Relaxed structures: V2TiMoSi4

In V2TiMoSi4, every Ti atom was replaced by Nb, Ta or W. Each began in the structure of V2TiMoSi4, and the atoms and the lattice relaxed within its symmetry.

V2TiMoSi4 (Pmm2), relaxed in SOGGA (VASP):
{"group": "Pmm2", "cell": {"a": 2.884, "b": 7.863, "c": 4.781}, "sites": [["Mo", "1a", 0, 0, 0.9732], ["Si", "2g", 0, 0.2445, 0.6308], ["Si", "2h", 0.5, 0.2504, 0.1282], ["Ti", "1d", 0.5, 0.5, 0.4745], ["V", "1b", 0, 0.5, 0.9703], ["V", "1c", 0.5, 0, 0.47]]}

V2TiMoSi4 (Pmm2), relaxed in AM05 (VASP):
{"group": "Pmm2", "cell": {"a": 2.887, "b": 7.865, "c": 4.79}, "sites": [["Mo", "1a", 0, 0, 0.9732], ["Si", "2g", 0, 0.2443, 0.6311], ["Si", "2h", 0.5, 0.2501, 0.1281], ["Ti", "1d", 0.5, 0.5, 0.4743], ["V", "1b", 0, 0.5, 0.9703], ["V", "1c", 0.5, 0, 0.4699]]}

V2TiMoSi4 (Pmm2), relaxed in TPSS (VASP):
{"group": "Pmm2", "cell": {"a": 2.914, "b": 7.905, "c": 4.776}, "sites": [["Mo", "1a", 0, 0, 0.9744], ["Si", "2g", 0, 0.2446, 0.6295], ["Si", "2h", 0.5, 0.2508, 0.1272], ["Ti", "1d", 0.5, 0.5, 0.4758], ["V", "1b", 0, 0.5, 0.9714], ["V", "1c", 0.5, 0, 0.471]]}

V2TiMoSi4 (Pmm2), relaxed in HSE06 (our DFT code) (doubtful: it relaxed to a cell whose proportions differ from the given one's by over 8%):
{"group": "Pmm2", "cell": {"a": 3.099, "b": 7.687, "c": 4.588}, "sites": [["Mo", "1a", 0, 0, 0.9873], ["Si", "2g", 0, 0.2423, 0.6117], ["Si", "2h", 0.5, 0.2546, 0.1142], ["Ti", "1d", 0.5, 0.5, 0.4964], ["V", "1b", 0, 0.5, 0.9841], ["V", "1c", 0.5, 0, 0.4863]]}

V2NbMoSi4 (Pmm2), relaxed in TPSS (VASP):
{"group": "Pmm2", "cell": {"a": 3.066, "b": 7.844, "c": 4.693}, "sites": [["Mo", "1a", 0, 0, 0.9847], ["Nb", "1d", 0.5, 0.5, 0.4853], ["Si", "2g", 0, 0.2412, 0.6255], ["Si", "2h", 0.5, 0.2505, 0.1125], ["V", "1b", 0, 0.5, 0.982], ["V", "1c", 0.5, 0, 0.4779]]}

V2NbMoSi4 (Pmm2), relaxed in HISS (our DFT code):
{"group": "Pmm2", "cell": {"a": 3.163, "b": 7.56, "c": 4.625}, "sites": [["Mo", "1a", 0, 0, 0.9954], ["Nb", "1d", 0.5, 0.5, 0.4956], ["Si", "2g", 0, 0.2371, 0.6124], ["Si", "2h", 0.5, 0.2516, 0.1009], ["V", "1b", 0, 0.5, 0.993], ["V", "1c", 0.5, 0, 0.4954]]}

V2NbMoSi4 (Pmm2), relaxed in HSE06 (our DFT code):
{"group": "Pmm2", "cell": {"a": 3.151, "b": 7.624, "c": 4.659}, "sites": [["Mo", "1a", 0, 0, 0.9921], ["Nb", "1d", 0.5, 0.5, 0.4924], ["Si", "2g", 0, 0.2383, 0.616], ["Si", "2h", 0.5, 0.2511, 0.1056], ["V", "1b", 0, 0.5, 0.9891], ["V", "1c", 0.5, 0, 0.4891]]}

V2TaMoSi4 (Pmm2), relaxed in TPSS (VASP):
{"group": "Pmm2", "cell": {"a": 3.051, "b": 7.832, "c": 4.704}, "sites": [["Mo", "1a", 0, 0, 0.9836], ["Si", "2g", 0, 0.2413, 0.6273], ["Si", "2h", 0.5, 0.2504, 0.1139], ["Ta", "1d", 0.5, 0.5, 0.4828], ["V", "1b", 0, 0.5, 0.9802], ["V", "1c", 0.5, 0, 0.4769]]}

V2TaMoSi4 (Pmm2), relaxed in HISS (our DFT code):
{"group": "Pmm2", "cell": {"a": 3.15, "b": 7.565, "c": 4.638}, "sites": [["Mo", "1a", 0, 0, 0.9938], ["Si", "2g", 0, 0.2368, 0.6153], ["Si", "2h", 0.5, 0.251, 0.1027], ["Ta", "1d", 0.5, 0.5, 0.4927], ["V", "1b", 0, 0.5, 0.9902], ["V", "1c", 0.5, 0, 0.4933]]}

V2TaMoSi4 (Pmm2), relaxed in HSE06 (our DFT code):
{"group": "Pmm2", "cell": {"a": 3.135, "b": 7.626, "c": 4.682}, "sites": [["Mo", "1a", 0, 0, 0.9904], ["Si", "2g", 0, 0.2378, 0.6191], ["Si", "2h", 0.5, 0.2504, 0.1077], ["Ta", "1d", 0.5, 0.5, 0.4892], ["V", "1b", 0, 0.5, 0.9864], ["V", "1c", 0.5, 0, 0.4864]]}

V2WMoSi4 (Pmm2), relaxed in SOGGA (VASP):
{"group": "Pmm2", "cell": {"a": 2.983, "b": 7.597, "c": 4.799}, "sites": [["Mo", "1a", 0, 0, 0.9754], ["Si", "2g", 0, 0.2478, 0.6289], ["Si", "2h", 0.5, 0.2496, 0.1262], ["V", "1b", 0, 0.5, 0.9731], ["V", "1c", 0.5, 0, 0.4729], ["W", "1d", 0.5, 0.5, 0.4745]]}

V2WMoSi4 (Pmm2), relaxed in AM05 (VASP):
{"group": "Pmm2", "cell": {"a": 2.981, "b": 7.589, "c": 4.813}, "sites": [["Mo", "1a", 0, 0, 0.975], ["Si", "2g", 0, 0.2481, 0.6291], ["Si", "2h", 0.5, 0.2495, 0.1266], ["V", "1b", 0, 0.5, 0.9729], ["V", "1c", 0.5, 0, 0.4726], ["W", "1d", 0.5, 0.5, 0.474]]}

V2WMoSi4 (Pmm2), relaxed in TPSS (VASP):
{"group": "Pmm2", "cell": {"a": 3.01, "b": 7.615, "c": 4.813}, "sites": [["Mo", "1a", 0, 0, 0.9761], ["Si", "2g", 0, 0.2481, 0.6278], ["Si", "2h", 0.5, 0.2501, 0.126], ["V", "1b", 0, 0.5, 0.9735], ["V", "1c", 0.5, 0, 0.4735], ["W", "1d", 0.5, 0.5, 0.4752]]}

V2WMoSi4 (Pmm2), relaxed in HISS (our DFT code) (doubtful: it relaxed to a cell whose proportions differ from the given one's by over 8%):
{"group": "Pmm2", "cell": {"a": 3.126, "b": 7.194, "c": 4.864}, "sites": [["Mo", "1a", 0, 0, 0.9787], ["Si", "2g", 0, 0.246, 0.6239], ["Si", "2h", 0.5, 0.2492, 0.1223], ["V", "1b", 0, 0.5, 0.9793], ["V", "1c", 0.5, 0, 0.477], ["W", "1d", 0.5, 0.5, 0.4786]]}

V2WMoSi4 (Pmm2), relaxed in HSE06 (our DFT code) (doubtful: it relaxed to a cell whose proportions differ from the given one's by over 8%):
{"group": "Pmm2", "cell": {"a": 3.114, "b": 7.253, "c": 4.905}, "sites": [["Mo", "1a", 0, 0, 0.9774], ["Si", "2g", 0, 0.247, 0.626], ["Si", "2h", 0.5, 0.2496, 0.1241], ["V", "1b", 0, 0.5, 0.9759], ["V", "1c", 0.5, 0, 0.4755], ["W", "1d", 0.5, 0.5, 0.4769]]}
